Trigonal LuInW2O8 from first principles

LuInW2O8 was modelled from ScInW2O8 (P-3m1) by replacing Sc by Lu.

The geometry is from HSE06 (our DFT code, 420 eV cutoff) under symmetry constraints. Single-point runs followed with r2SCAN+rVV10 (VASP). Values from r2SCAN (our DFT code) and the machine-learned potential PET-OMat-S follow a separate relaxation.

Computing times, on virtual CPUs of a shared AMD EPYC server
Method | k-points | One run
HSE06 (our DFT code) | 5×5×4 | 48 s on 4 CPUs
HSE06 (VASP) | 3×3×2 | not given
r2SCAN (our DFT code) | 5×5×4 | 30 s on 1 CPU
r2SCAN+rVV10 (VASP) | 5×5×4 | not given
MGGAC (VASP) | 5×5×4 | not given
HSE12s (VASP) | 3×3×2 | not given
PET-OMat-S | n/a | under 1 s on 1 CPU
One run is the wall time to compute the 12-atom cell from scratch, at fixed geometry with those k-points, plus any analysis of its bands, orbitals and charges, which differs between methods. Semilocal runs correct the energies, forces and stresses of HSE06 (VASP) for a coarse k-mesh, and a single run's time leaves them out.

Spin-orbit coupling is left out of the properties listed below, though the crystal holds W.

{"space_group": "P-3m1 (No. 164)", "abc_angstrom": [5.971, 5.971, 7.646], "angles": [90, 90, 120], "sites": [["O", "2d", 0.3333, 0.6667, 0.4749], ["O", "6i", 0.1698, 0.3395, 0.1744], ["Lu", "1a", 0, 0, 0], ["In", "1b", 0, 0, 0.5], ["W", "2d", 0.3333, 0.6667, 0.2489]]}

Property | Method and value
Band gap (eV) | HSE06 gives 5.35, r2SCAN gives 4.08, r2SCAN+rVV10 gives 4.51
Formation energy (eV/atom) | HSE06 gives −2.340, r2SCAN gives −2.480
Volume per atom (Å³) | HSE06 gives 19.67, r2SCAN gives 18.91, PET-OMat-S gives 19.85
Bulk modulus (GPa) | PET-OMat-S gives 30
Shear modulus (GPa) | PET-OMat-S gives 13
Debye temperature from elasticity (K) | PET-OMat-S gives 193
Highest TO phonon at Γ (cm⁻¹) | PET-OMat-S gives 951

In HSE06 the gap is direct; the valence edge is mainly In s and O p; the conduction edge is mainly W d.

At 0 K, PBEsol in our DFT code finds it unstable, with imaginary vibration at the zone centre (down to 54i cm⁻¹).